Relaxed structures: Ti5Ru6Al

One point defect at a time was put into Ti5Ru6Al: Ti-on-Ru antisite (next to 2 Al and 6 Ti); Ru vacancy (next to 1 Al and 7 Ti); C interstitial. The perfect cell has 24 atoms. Its lattice was held, and the atoms relaxed.

A neutral Ti-on-Ru antisite (next to 2 Al and 6 Ti) in Ti5Ru6Al (Immm), 24-atom cell, relaxed in r2SCAN:
24
Lattice="-2.1565 3.0559 -6.4746 -2.1565 3.0559 6.4746 4.3129 6.1119 0" pbc="T T T"
Ru -2.157 4.577 -4.287
Ti -0.006 6.076 -4.334
Ru 2.131 7.65 -4.331
Ru 0.024 4.593 -2.151
Ti -2.165 6.1 -2.188
Ti 2.164 6.146 -2.218
Ru -0.002 7.631 -2.17
Ti -2.155 3.066 -2.088
Al -0.054 3.024 0
Ru -2.157 4.61 0
Ti 2.16 4.608 0
Ti -4.254 6.159 0
Ti -0.056 6.157 0
Ru -2.157 7.642 0
Ru 2.16 7.567 0
Al 0.059 9.131 0
Ti -2.155 3.066 2.088
Ru 0.024 4.593 2.151
Ti -2.165 6.1 2.188
Ti 2.164 6.146 2.218
Ru -0.002 7.631 2.17
Ru -2.157 4.577 4.287
Ti -0.006 6.076 4.334
Ru 2.131 7.65 4.331

A neutral Ti-on-Ru antisite (next to 2 Al and 6 Ti) in Ti5Ru6Al (Immm), 24-atom cell, relaxed in PBEsol:
24
Lattice="-2.1441 3.0379 -6.4347 -2.1441 3.0379 6.4347 4.2882 6.0758 0" pbc="T T T"
Ru -2.144 4.549 -4.263
Ti -0.006 6.045 -4.315
Ru 2.123 7.602 -4.3
Ti -2.152 6.065 -2.174
Ti 2.152 6.105 -2.2
Ru -0.002 7.584 -2.157
Ti -2.142 3.046 -2.077
Ru 0.02 4.566 -2.142
Al -0.047 3.012 0
Ru -2.145 4.582 0
Ti 2.148 4.594 0
Ti -4.233 6.118 0
Ti -0.051 6.115 0
Ru 2.147 7.527 0
Ru -2.144 7.591 0
Al 0.051 9.082 0
Ti -2.142 3.046 2.077
Ru 0.02 4.566 2.142
Ti -2.152 6.065 2.174
Ti 2.152 6.105 2.2
Ru -0.002 7.584 2.157
Ru -2.144 4.549 4.263
Ti -0.006 6.045 4.315
Ru 2.123 7.602 4.3

A neutral Ru vacancy (next to 1 Al and 7 Ti) in Ti5Ru6Al (Immm), 24-atom cell, relaxed in r2SCAN:
23
Lattice="-2.1565 3.0559 -6.4746 -2.1565 3.0559 6.4746 4.3129 6.1119 0" pbc="T T T"
Ti -2.15 3.095 -6.431
Ti -0.047 6.084 -4.39
Ru 2.161 7.636 -4.305
Ru -0.003 4.584 -2.17
Ti -2.163 6.081 -2.216
Ti 2.16 6.113 -2.17
Ru -0.002 7.626 -2.192
Ti -2.156 3.08 -2.115
Al -0.004 3.03 0.025
Ru -2.153 4.598 0
Ru 2.155 4.601 0.017
Ti -0.005 6.111 -0.004
Ru -2.145 7.609 -0.013
Ru 2.145 7.621 -0.011
Al 0.003 9.166 0.002
Ti -2.11 3.032 2.083
Ru -0.005 4.616 2.171
Ti -2.203 6.136 2.18
Ti 2.204 6.141 2.18
Ru 0.001 7.635 2.175
Ru -2.154 4.578 4.311
Ru 2.159 7.656 4.32
Ti 0.002 6.111 4.382

A neutral Ru vacancy (next to 1 Al and 7 Ti) in Ti5Ru6Al (Immm), 24-atom cell, relaxed in PBEsol:
23
Lattice="-2.1441 3.0379 -6.4347 -2.1441 3.0379 6.4347 4.2882 6.0758 0" pbc="T T T"
Ti -2.138 3.075 -6.393
Ti -0.044 6.05 -4.36
Ru 2.149 7.589 -4.279
Ru -0.001 4.555 -2.153
Ti -2.15 6.045 -2.206
Ti 2.147 6.076 -2.156
Ru -0.002 7.58 -2.182
Ti -2.144 3.062 -2.106
Al -0.004 3.003 0.039
Ru -2.141 4.571 0
Ru 2.142 4.574 0.019
Ti -0.005 6.074 -0.004
Ru -2.131 7.562 -0.017
Ru 2.131 7.577 -0.014
Al 0.003 9.112 0.001
Ti -2.1 3.017 2.073
Ru -0.006 4.596 2.158
Ti -2.192 6.104 2.165
Ti 2.191 6.108 2.164
Ru 0.001 7.591 2.161
Ru -2.142 4.549 4.284
Ru 2.145 7.612 4.295
Ti 0.001 6.076 4.353

A neutral C interstitial in Ti5Ru6Al (Immm), 24-atom cell, relaxed in r2SCAN:
25
Lattice="-2.1565 3.0559 -6.4746 -2.1565 3.0559 6.4746 4.3129 6.1119 0" pbc="T T T"
Ru 2.324 7.646 -4.479
Ru -2.189 4.569 -4.261
Ti -0.059 6.1 -4.341
C 1.035 7.64 -3.195
Ru -0.054 4.598 -2.128
Ti -2.251 6.082 -2.113
Ti 2.129 6.085 -2.116
Ti 2.129 9.179 -2.048
Ru -0.254 7.633 -1.91
Al -0.043 3.056 0.043
Ru -2.157 4.59 -0.006
Ru 2.117 4.6 0.04
Ti 4.277 6.154 0.009
Ru 2.11 7.623 0.045
Al -0.043 9.168 0.043
Ti -0.05 6.069 0.076
Ru -2.242 7.633 0.091
Ti -2.141 3.032 2.119
Ru -0.043 4.582 2.239
Ti -2.148 6.141 2.198
Ti 2.098 6.138 2.201
Ru -0.018 7.638 2.201
Ru -2.2 4.585 4.321
Ti -0.102 6.135 4.441
Ru 2.088 7.641 4.359

A neutral C interstitial in Ti5Ru6Al (Immm), 24-atom cell, relaxed in PBEsol:
25
Lattice="-2.1441 3.0379 -6.4347 -2.1441 3.0379 6.4347 4.2882 6.0758 0" pbc="T T T"
Ru 2.326 7.605 -4.462
Ti -0.051 6.074 -4.305
Ru -2.177 4.543 -4.235
C 1.029 7.594 -3.175
Ru -0.053 4.57 -2.115
Ti -2.24 6.041 -2.099
Ti 2.106 6.063 -2.111
Ti 2.109 9.115 -2.045
Ru -0.267 7.583 -1.888
Al -0.043 3.038 0.042
Ru -2.143 4.562 -0.009
Ru 2.106 4.574 0.041
Ti 4.249 6.12 0.006
Ru 2.097 7.577 0.044
Al -0.043 9.113 0.042
Ti -0.046 6.031 0.079
Ru -2.231 7.589 0.094
Ti 2.16 9.085 2.109
Ru -0.043 4.555 2.227
Ti -2.134 6.11 2.183
Ti 2.096 6.088 2.196
Ru -0.017 7.593 2.187
Ru -2.187 4.558 4.293
Ru 2.075 7.596 4.332
Ti -0.102 6.104 4.41
